Relaxed structures: Sr3V2O8

In Sr3V2O8, every V atom was replaced by P, Nb or Bi. Each began in the structure of Sr3V2O8, and the atoms and the lattice relaxed within its symmetry.

Sr3V2O8 (R-3m), relaxed in WC (SIESTA):
{"group": "R-3m", "cell": {"a": 5.581, "c": 20.12}, "sites": [["O", "6c", 0, 0, 0.322], ["O", "18h", 0.0018, 0.5009, 0.7687], ["Sr", "3a", 0, 0, 0], ["Sr", "6c", 0, 0, 0.2024], ["V", "6c", 0, 0, 0.4065]]}

Sr3P2O8 (R-3m), relaxed in PBEsol (our DFT code):
{"group": "R-3m", "cell": {"a": 5.367, "c": 19.726}, "sites": [["O", "6c", 0, 0, 0.3287], ["O", "18h", 0.0184, 0.5092, 0.2332], ["P", "6c", 0, 0, 0.4068], ["Sr", "3a", 0, 0, 0], ["Sr", "6c", 0, 0, 0.2066]]}

Sr3Bi2O8 (R-3m), unstable to distortion according to a learned potential, relaxed in WC (SIESTA):
{"group": "R-3m", "cell": {"a": 6.071, "c": 20.625}, "sites": [["Bi", "6c", 0, 0, 0.406], ["O", "6c", 0, 0, 0.3086], ["O", "18h", 0.0352, 0.5176, 0.7691], ["Sr", "3a", 0, 0, 0], ["Sr", "6c", 0, 0, 0.1965]]}

Sr3Bi2O8 (R-3m), held on the lattice of Sr3V2O8, relaxed in PBEsol (our DFT code):
{"group": "R-3m", "cell": {"a": 5.575, "c": 19.995}, "sites": [["Bi", "6c", 0, 0, 0.4061], ["O", "6c", 0, 0, 0.3089], ["O", "18h", 0.045, 0.5225, 0.771], ["Sr", "3a", 0, 0, 0], ["Sr", "6c", 0, 0, 0.199]]}
